Relaxed structures: Cd2SSe

In Cd2SSe, a fraction x of the Cd atoms was replaced by Zn. Every composition used one cell of 8 atoms with 4 of these sites, and the atoms and the lattice relaxed.

ZnCd3S2Se2 (Fmm2), relaxed in PBE (Quantum ESPRESSO):
{"group": "Fmm2", "cell": {"a": 8.383, "b": 8.44, "c": 11.868}, "sites": [["Cd", "4a", 0, 0, 0.1215], ["Cd", "8b", 0.25, 0.25, 0.3814], ["S", "8d", 0.236, 0, 0.5059], ["Se", "8c", 0, 0.2351, 0.7435], ["Zn", "4a", 0, 0, 0.6169]]}

ZnCdSSe (I212121), relaxed in PBE (Quantum ESPRESSO):
{"group": "I2_12_12_1", "cell": {"a": 5.84, "b": 5.851, "c": 11.534}, "sites": [["Cd", "4c", 0, 0.25, 0.8794], ["S", "4b", 0.25, 0.0282, 0.5], ["Se", "4a", 0.2205, 0.5, 0.25], ["Zn", "4c", 0, 0.25, 0.3831]]}
